Trigonal Li2Zn2NP from first principles

Li2Zn2NP was derived from Li2Mg2NP (R3m; itself made from LiZnN by substitution) by replacing Mg by Zn.

We optimised the atoms and lattice with plane-wave PBEsol in VASP, keeping the symmetry. For comparison we relaxed it with the machine-learned potential SevenNet-0.

Computing times, on virtual CPUs of a shared server
Method | k-points | One run
PBEsol (VASP) | 11×11×11 | 3.1 min on 1 CPU
SevenNet-0 | n/a | under 1 s on 1 CPU
One run is the wall time to compute the 6-atom cell from scratch, at fixed geometry with those k-points, plus any analysis of its bands, orbitals and charges, which differs between methods.

A machine-learned potential finds that this structure, once disturbed, distorts and gains at least 22 meV per atom. The formation energy's elemental references include orthorhombic P.

The crystal is trigonal (R3m). Its primitive cell in JSON:
{"lattice_angstrom": [[1.8861, 3.2668, 0.0], [-1.8861, 3.2668, 0.0], [0.0, -2.1779, 6.0336]], "species": ["Li", "Li", "N", "Zn", "Zn", "P"], "fractional": [[0.635, 0.635, 0.9051], [0.1119, 0.1119, 0.3357], [0.9992, 0.9992, 0.9977], [0.8843, 0.8843, 0.6529], [0.3685, 0.3685, 0.1055], [0.501, 0.501, 0.5031]]}

Property | PBEsol | SevenNet-0
Formation energy (eV/atom) | −0.350 | −0.316
Volume per atom (Å³) | 12.39 | 13.04
Bulk modulus (GPa) | n/a | 70

It has no band gap in PBEsol.

At 0 K, SevenNet-0 finds it unstable, with imaginary vibration in a supercell of 48 atoms (down to 66i cm⁻¹).